Relaxed structures: TaMo5

Hydrostatic pressure was applied to TaMo5. The atoms and the lattice relaxed at each pressure.

TaMo5 (Cmmm), relaxed in r2SCAN+D3(BJ)-ATM (our DFT code):
{"group": "Cmmm", "cell": {"a": 4.473, "b": 9.497, "c": 4.478}, "sites": [["Mo", "2c", 0, 0.5, 0.5], ["Mo", "4i", 0, 0.331, 0], ["Mo", "4j", 0, 0.1682, 0.5], ["Ta", "2a", 0, 0, 0]]}

TaMo5 (Cmmm), relaxed in OFR2 (VASP):
{"group": "Cmmm", "cell": {"a": 4.466, "b": 9.481, "c": 4.472}, "sites": [["Mo", "2c", 0, 0.5, 0.5], ["Mo", "4i", 0, 0.3311, 0], ["Mo", "4j", 0, 0.1682, 0.5], ["Ta", "2a", 0, 0, 0]]}

TaMo5 (Cmmm), relaxed in HSEsol (our DFT code):
{"group": "Cmmm", "cell": {"a": 4.444, "b": 9.438, "c": 4.433}, "sites": [["Mo", "2c", 0, 0.5, 0.5], ["Mo", "4i", 0, 0.3308, 0], ["Mo", "4j", 0, 0.1684, 0.5], ["Ta", "2a", 0, 0, 0]]}

TaMo5 (Cmmm), at 5 GPa, relaxed in r2SCAN (our DFT code):
{"group": "Cmmm", "cell": {"a": 4.457, "b": 9.462, "c": 4.462}, "sites": [["Mo", "2c", 0, 0.5, 0.5], ["Mo", "4i", 0, 0.331, 0], ["Mo", "4j", 0, 0.1682, 0.5], ["Ta", "2a", 0, 0, 0]]}

TaMo5 (Cmmm), at 5 GPa, relaxed in PBEsol (our DFT code):
{"group": "Cmmm", "cell": {"a": 4.428, "b": 9.401, "c": 4.434}, "sites": [["Mo", "2c", 0, 0.5, 0.5], ["Mo", "4i", 0, 0.3313, 0], ["Mo", "4j", 0, 0.1681, 0.5], ["Ta", "2a", 0, 0, 0]]}

TaMo5 (Cmmm), at 5 GPa, relaxed in r2SCAN+D3(BJ)-ATM (our DFT code):
{"group": "Cmmm", "cell": {"a": 4.447, "b": 9.44, "c": 4.451}, "sites": [["Mo", "2c", 0, 0.5, 0.5], ["Mo", "4i", 0, 0.3311, 0], ["Mo", "4j", 0, 0.1682, 0.5], ["Ta", "2a", 0, 0, 0]]}

TaMo5 (Cmmm), at 5 GPa, relaxed in HSEsol (our DFT code):
{"group": "Cmmm", "cell": {"a": 4.417, "b": 9.38, "c": 4.411}, "sites": [["Mo", "2c", 0, 0.5, 0.5], ["Mo", "4i", 0, 0.3309, 0], ["Mo", "4j", 0, 0.1683, 0.5], ["Ta", "2a", 0, 0, 0]]}

TaMo5 (Cmmm), at 5 GPa, relaxed in HSE06 (our DFT code):
{"group": "Cmmm", "cell": {"a": 4.445, "b": 9.441, "c": 4.434}, "sites": [["Mo", "2c", 0, 0.5, 0.5], ["Mo", "4i", 0, 0.3307, 0], ["Mo", "4j", 0, 0.1684, 0.5], ["Ta", "2a", 0, 0, 0]]}

TaMo5 (Cmmm), at 10 GPa, relaxed in r2SCAN (our DFT code):
{"group": "Cmmm", "cell": {"a": 4.431, "b": 9.407, "c": 4.437}, "sites": [["Mo", "2c", 0, 0.5, 0.5], ["Mo", "4i", 0, 0.3311, 0], ["Mo", "4j", 0, 0.1681, 0.5], ["Ta", "2a", 0, 0, 0]]}

TaMo5 (Cmmm), at 10 GPa, relaxed in PBEsol (our DFT code):
{"group": "Cmmm", "cell": {"a": 4.404, "b": 9.349, "c": 4.409}, "sites": [["Mo", "2c", 0, 0.5, 0.5], ["Mo", "4i", 0, 0.3313, 0], ["Mo", "4j", 0, 0.1681, 0.5], ["Ta", "2a", 0, 0, 0]]}

TaMo5 (Cmmm), at 10 GPa, relaxed in r2SCAN+D3(BJ)-ATM (our DFT code):
{"group": "Cmmm", "cell": {"a": 4.422, "b": 9.386, "c": 4.426}, "sites": [["Mo", "2c", 0, 0.5, 0.5], ["Mo", "4i", 0, 0.3312, 0], ["Mo", "4j", 0, 0.1681, 0.5], ["Ta", "2a", 0, 0, 0]]}

TaMo5 (Cmmm), at 10 GPa, relaxed in HSEsol (our DFT code):
{"group": "Cmmm", "cell": {"a": 4.392, "b": 9.327, "c": 4.391}, "sites": [["Mo", "2c", 0, 0.5, 0.5], ["Mo", "4i", 0, 0.331, 0], ["Mo", "4j", 0, 0.1683, 0.5], ["Ta", "2a", 0, 0, 0]]}

TaMo5 (Cmmm), at 10 GPa, relaxed in HSE06 (our DFT code):
{"group": "Cmmm", "cell": {"a": 4.419, "b": 9.386, "c": 4.412}, "sites": [["Mo", "2c", 0, 0.5, 0.5], ["Mo", "4i", 0, 0.3308, 0], ["Mo", "4j", 0, 0.1684, 0.5], ["Ta", "2a", 0, 0, 0]]}

TaMo5 (Cmmm), at 15 GPa, relaxed in r2SCAN (our DFT code):
{"group": "Cmmm", "cell": {"a": 4.408, "b": 9.357, "c": 4.414}, "sites": [["Mo", "2c", 0, 0.5, 0.5], ["Mo", "4i", 0, 0.3312, 0], ["Mo", "4j", 0, 0.1681, 0.5], ["Ta", "2a", 0, 0, 0]]}

TaMo5 (Cmmm), at 15 GPa, relaxed in PBEsol (our DFT code):
{"group": "Cmmm", "cell": {"a": 4.381, "b": 9.301, "c": 4.386}, "sites": [["Mo", "2c", 0, 0.5, 0.5], ["Mo", "4i", 0, 0.3314, 0], ["Mo", "4j", 0, 0.1681, 0.5], ["Ta", "2a", 0, 0, 0]]}

TaMo5 (Cmmm), at 15 GPa, relaxed in r2SCAN+D3(BJ)-ATM (our DFT code):
{"group": "Cmmm", "cell": {"a": 4.399, "b": 9.337, "c": 4.403}, "sites": [["Mo", "2c", 0, 0.5, 0.5], ["Mo", "4i", 0, 0.3312, 0], ["Mo", "4j", 0, 0.1681, 0.5], ["Ta", "2a", 0, 0, 0]]}

TaMo5 (Cmmm), at 15 GPa, relaxed in OFR2 (VASP):
{"group": "Cmmm", "cell": {"a": 4.392, "b": 9.322, "c": 4.397}, "sites": [["Mo", "2c", 0, 0.5, 0.5], ["Mo", "4i", 0, 0.3313, 0], ["Mo", "4j", 0, 0.1681, 0.5], ["Ta", "2a", 0, 0, 0]]}

TaMo5 (Cmmm), at 15 GPa, relaxed in HSEsol (our DFT code):
{"group": "Cmmm", "cell": {"a": 4.369, "b": 9.278, "c": 4.372}, "sites": [["Mo", "2c", 0, 0.5, 0.5], ["Mo", "4i", 0, 0.3311, 0], ["Mo", "4j", 0, 0.1683, 0.5], ["Ta", "2a", 0, 0, 0]]}

TaMo5 (Cmmm), at 15 GPa, relaxed in HSE06 (our DFT code):
{"group": "Cmmm", "cell": {"a": 4.394, "b": 9.334, "c": 4.392}, "sites": [["Mo", "2c", 0, 0.5, 0.5], ["Mo", "4i", 0, 0.3309, 0], ["Mo", "4j", 0, 0.1683, 0.5], ["Ta", "2a", 0, 0, 0]]}
